Relaxed structures: SnWO5

In SnWO5, every Sn atom was replaced by Ti or Zr. Each began in the structure of SnWO5, and the atoms and the lattice relaxed within its symmetry.

TiWO5 (I4mm), held on the lattice of SnWO5, relaxed in PBE (VASP):
{"group": "I4mm", "cell": {"a": 5.342, "c": 9.378}, "sites": [["O", "2a", 0, 0, 0.004], ["O", "8c", 0.2459, 0.2459, 0.2495], ["Ti", "2a", 0, 0, 0.7976], ["W", "2a", 0, 0, 0.2004]]}
